Relaxed structures: MgRhZn

Films of MgRhZn with (001) faces were cut to different thicknesses. Each has the bulk's composition, and bare surfaces. Indices refer to the conventional cell of the ordered crystal (I4/mmm). The in-plane lattice was held at the bulk's, and all atoms relaxed.

MgRhZn (I4/mmm), relaxed in PBEsol (VASP):
{"group": "I4/mmm", "cell": {"a": 3.739, "c": 13.576}, "sites": [["Mg", "4e", 0, 0, 0.1772], ["Rh", "4e", 0, 0, 0.3745], ["Zn", "4c", 0, 0.5, 0]]}

The (001) surface of MgRhZn (I4/mmm), 6.8 Å film, relaxed in r2SCAN (VASP):
6
Lattice="3.7482 0 0 0 3.7482 0 0 0 17.8111" pbc="T T F"
Mg 1.874 1.874 6.483
Rh 0 0 7.218
Zn 1.874 0 8.906
Zn 0 1.874 8.906
Rh 0 0 10.593
Mg 1.874 1.874 11.328

The (001) surface of MgRhZn (I4/mmm), 6.8 Å film, relaxed in PBEsol (VASP):
6
Lattice="3.7389 0 0 0 3.7389 0 0 0 17.8111" pbc="T T F"
Mg 1.869 1.869 6.49
Rh 0 0 7.227
Zn 1.869 0 8.906
Zn 0 1.869 8.906
Rh 0 0 10.585
Mg 1.869 1.869 11.321

The (001) surface of MgRhZn (I4/mmm), 13.6 Å film, relaxed in r2SCAN (VASP):
12
Lattice="3.7482 0 0 0 3.7482 0 0 0 24.6002" pbc="T T F"
Mg 1.874 1.874 6.456
Rh 0 0 7.189
Zn 1.874 0 8.881
Zn 0 1.874 8.881
Rh 0 0 10.592
Mg 1.874 1.874 11.325
Mg 0 0 13.275
Rh 1.874 1.874 14.009
Zn 1.874 0 15.719
Zn 0 1.874 15.719
Rh 1.874 1.874 17.411
Mg 0 0 18.144

The (001) surface of MgRhZn (I4/mmm), 13.6 Å film, relaxed in PBEsol (VASP):
12
Lattice="3.7389 0 0 0 3.7389 0 0 0 24.6002" pbc="T T F"
Mg 1.869 1.869 6.482
Rh 0 0 7.21
Zn 1.869 0 8.894
Zn 0 1.869 8.894
Rh 0 0 10.599
Mg 1.869 1.869 11.315
Mg 0 0 13.285
Rh 1.869 1.869 14.001
Zn 1.869 0 15.706
Zn 0 1.869 15.706
Rh 1.869 1.869 17.39
Mg 0 0 18.118

The (001) surface of MgRhZn (I4/mmm), 20.4 Å film, relaxed in r2SCAN (VASP):
18
Lattice="3.7482 0 0 0 3.7482 0 0 0 31.3893" pbc="T T F"
Mg 1.874 1.874 6.455
Rh 0 0 7.192
Zn 1.874 0 8.875
Zn 0 1.874 8.875
Rh 0 0 10.579
Mg 1.874 1.874 11.304
Mg 0 0 13.267
Rh 1.874 1.874 13.976
Zn 1.874 0 15.695
Zn 0 1.874 15.695
Rh 1.874 1.874 17.413
Mg 0 0 18.123
Mg 1.874 1.874 20.085
Rh 0 0 20.81
Zn 1.874 0 22.514
Zn 0 1.874 22.514
Rh 0 0 24.197
Mg 1.874 1.874 24.934

The (001) surface of MgRhZn (I4/mmm), 20.4 Å film, relaxed in PBEsol (VASP):
18
Lattice="3.7389 0 0 0 3.7389 0 0 0 31.3893" pbc="T T F"
Mg 1.869 1.869 6.483
Rh 0 0 7.215
Zn 1.869 0 8.891
Zn 0 1.869 8.891
Rh 0 0 10.59
Mg 1.869 1.869 11.306
Mg 0 0 13.282
Rh 1.869 1.869 13.982
Zn 1.869 0 15.695
Zn 0 1.869 15.695
Rh 1.869 1.869 17.407
Mg 0 0 18.107
Mg 1.869 1.869 20.083
Rh 0 0 20.8
Zn 1.869 0 22.498
Zn 0 1.869 22.498
Rh 0 0 24.174
Mg 1.869 1.869 24.907
